Relaxed structures: K2PtBr6

In K2PtBr6, every Br atom was replaced by H, Cl or I. Each began in the structure of K2PtBr6, and the atoms and the lattice relaxed within its symmetry.

K2PtBr6 (Fm-3m), unstable to distortion according to a learned potential, relaxed in TPSS (VASP):
{"group": "Fm-3m", "cell": {"a": 10.618}, "sites": [["Br", "24e", 0, 0, 0.2352], ["K", "8c", 0.25, 0.25, 0.25], ["Pt", "4a", 0, 0, 0]]}

K2PtH6 (Fm-3m), relaxed in PBE (Quantum ESPRESSO):
{"group": "Fm-3m", "cell": {"a": 8.218}, "sites": [["H", "24e", 0, 0, 0.2009], ["K", "8c", 0.25, 0.25, 0.25], ["Pt", "4a", 0, 0, 0]]}

K2PtH6 (Fm-3m), relaxed in TPSS (VASP):
{"group": "Fm-3m", "cell": {"a": 8.221}, "sites": [["H", "24e", 0, 0, 0.2013], ["K", "8c", 0.25, 0.25, 0.25], ["Pt", "4a", 0, 0, 0]]}

K2PtCl6 (Fm-3m), relaxed in PBE (Quantum ESPRESSO):
{"group": "Fm-3m", "cell": {"a": 10.01}, "sites": [["Cl", "24e", 0, 0, 0.2343], ["K", "8c", 0.25, 0.25, 0.25], ["Pt", "4a", 0, 0, 0]]}

K2PtCl6 (Fm-3m), relaxed in TPSS (VASP):
{"group": "Fm-3m", "cell": {"a": 10.092}, "sites": [["Cl", "24e", 0, 0, 0.2321], ["K", "8c", 0.25, 0.25, 0.25], ["Pt", "4a", 0, 0, 0]]}

K2PtI6 (Fm-3m), unstable to distortion according to a learned potential, relaxed in PBEsol (VASP):
{"group": "Fm-3m", "cell": {"a": 11.059}, "sites": [["I", "24e", 0, 0, 0.2411], ["K", "8c", 0.25, 0.25, 0.25], ["Pt", "4a", 0, 0, 0]]}

K2PtI6 (Fm-3m), unstable to distortion according to a learned potential, relaxed in TPSS (VASP):
{"group": "Fm-3m", "cell": {"a": 11.419}, "sites": [["I", "24e", 0, 0, 0.2362], ["K", "8c", 0.25, 0.25, 0.25], ["Pt", "4a", 0, 0, 0]]}

K2PtCl6 (Fm-3m), held on the lattice of K2PtBr6, relaxed in PBE (Quantum ESPRESSO):
{"group": "Fm-3m", "cell": {"a": 10.565}, "sites": [["Cl", "24e", 0, 0, 0.2227], ["K", "8c", 0.25, 0.25, 0.25], ["Pt", "4a", 0, 0, 0]]}

K2PtCl6 (Fm-3m), held on the lattice of K2PtBr6, relaxed in TPSS (VASP):
{"group": "Fm-3m", "cell": {"a": 10.618}, "sites": [["Cl", "24e", 0, 0, 0.2213], ["K", "8c", 0.25, 0.25, 0.25], ["Pt", "4a", 0, 0, 0]]}
